Relaxed structures: Al2TaNbO8

Biaxial strain was applied to Al2TaNbO8 in the (100) plane. Positive strain is tensile. Indices refer to the conventional cell of the ordered crystal (Pnc2). The atoms and the rest of the lattice relaxed, so that the only stress is the imposed one.

Al2TaNbO8 (Pnc2), -0.75% biaxial strain in the (100) plane, relaxed in r2SCAN (VASP):
{"group": "Pnc2", "cell": {"a": 4.791, "b": 4.443, "c": 11.209}, "sites": [["Al", "2a", 0, 0, 0.5655], ["Al", "2b", 0.5, 0, 0.4356], ["Nb", "2a", 0, 0, 0.8328], ["O", "4c", 0.1685, 0.7276, 0.1865], ["O", "4c", 0.1733, 0.7322, 0.9425], ["O", "4c", 0.326, 0.2324, 0.5567], ["O", "4c", 0.3318, 0.2271, 0.3131], ["Ta", "2b", 0.5, 0, 0.1685]]}

Al2TaNbO8 (Pnc2), -0.75% biaxial strain in the (100) plane, relaxed in PBEsol (VASP):
{"group": "Pnc2", "cell": {"a": 4.796, "b": 4.439, "c": 11.21}, "sites": [["Al", "2a", 0, 0, 0.5654], ["Al", "2b", 0.5, 0, 0.4356], ["Nb", "2a", 0, 0, 0.832], ["O", "4c", 0.1689, 0.7282, 0.1871], ["O", "4c", 0.173, 0.7331, 0.942], ["O", "4c", 0.3263, 0.233, 0.5571], ["O", "4c", 0.3311, 0.2279, 0.3127], ["Ta", "2b", 0.5, 0, 0.1692]]}

Al2TaNbO8 (Pnc2), +0.75% biaxial strain in the (100) plane, relaxed in r2SCAN (VASP):
{"group": "Pnc2", "cell": {"a": 4.73, "b": 4.51, "c": 11.378}, "sites": [["Al", "2a", 0, 0, 0.5669], ["Al", "2b", 0.5, 0, 0.4345], ["Nb", "2a", 0, 0, 0.8336], ["O", "4c", 0.1695, 0.7255, 0.1869], ["O", "4c", 0.172, 0.7324, 0.9423], ["O", "4c", 0.3274, 0.2325, 0.5569], ["O", "4c", 0.3307, 0.2247, 0.3125], ["Ta", "2b", 0.5, 0, 0.1678]]}

Al2TaNbO8 (Pnc2), +0.75% biaxial strain in the (100) plane, relaxed in PBEsol (VASP):
{"group": "Pnc2", "cell": {"a": 4.734, "b": 4.506, "c": 11.379}, "sites": [["Al", "2a", 0, 0, 0.5668], ["Al", "2b", 0.5, 0, 0.4344], ["Nb", "2a", 0, 0, 0.8328], ["O", "4c", 0.1697, 0.7259, 0.1876], ["O", "4c", 0.1714, 0.7332, 0.9418], ["O", "4c", 0.3279, 0.2331, 0.5573], ["O", "4c", 0.33, 0.2254, 0.3121], ["Ta", "2b", 0.5, 0, 0.1686]]}

Al2TaNbO8 (Pnc2), +1.5% biaxial strain in the (100) plane, relaxed in r2SCAN (VASP):
{"group": "Pnc2", "cell": {"a": 4.7, "b": 4.544, "c": 11.463}, "sites": [["Al", "2a", 0, 0, 0.5676], ["Al", "2b", 0.5, 0, 0.4339], ["Nb", "2a", 0, 0, 0.8341], ["O", "4c", 0.17, 0.7246, 0.187], ["O", "4c", 0.1715, 0.7325, 0.9422], ["O", "4c", 0.3279, 0.2326, 0.557], ["O", "4c", 0.3301, 0.2236, 0.3123], ["Ta", "2b", 0.5, 0, 0.1674]]}

Al2TaNbO8 (Pnc2), +1.5% biaxial strain in the (100) plane, relaxed in PBEsol (VASP):
{"group": "Pnc2", "cell": {"a": 4.703, "b": 4.54, "c": 11.464}, "sites": [["Al", "2a", 0, 0, 0.5676], ["Al", "2b", 0.5, 0, 0.4338], ["Nb", "2a", 0, 0, 0.8332], ["O", "4c", 0.1701, 0.7249, 0.1878], ["O", "4c", 0.1708, 0.7334, 0.9417], ["O", "4c", 0.3285, 0.2332, 0.5574], ["O", "4c", 0.3296, 0.2243, 0.3118], ["Ta", "2b", 0.5, 0, 0.1682]]}

Al2TaNbO8 (Pnc2), +1.5% biaxial strain in the (100) plane, other dimensions held, relaxed in r2SCAN (VASP):
{"group": "Pnc2", "cell": {"a": 4.76, "b": 4.544, "c": 11.463}, "sites": [["Al", "2a", 0, 0, 0.5672], ["Al", "2b", 0.5, 0, 0.4344], ["Nb", "2a", 0, 0, 0.8336], ["O", "4c", 0.1708, 0.7245, 0.1868], ["O", "4c", 0.1713, 0.7325, 0.9417], ["O", "4c", 0.3281, 0.2325, 0.5574], ["O", "4c", 0.3295, 0.2233, 0.3125], ["Ta", "2b", 0.5, 0, 0.168]]}

Al2TaNbO8 (Pnc2), +1.5% biaxial strain in the (100) plane, other dimensions held, relaxed in PBEsol (VASP):
{"group": "Pnc2", "cell": {"a": 4.765, "b": 4.54, "c": 11.464}, "sites": [["Al", "2a", 0, 0, 0.5671], ["Al", "2b", 0.5, 0, 0.4343], ["Nb", "2a", 0, 0, 0.8326], ["O", "4c", 0.1706, 0.7333, 0.9412], ["O", "4c", 0.1711, 0.7247, 0.1875], ["O", "4c", 0.3286, 0.2331, 0.5579], ["O", "4c", 0.3288, 0.2239, 0.312], ["Ta", "2b", 0.5, 0, 0.1688]]}
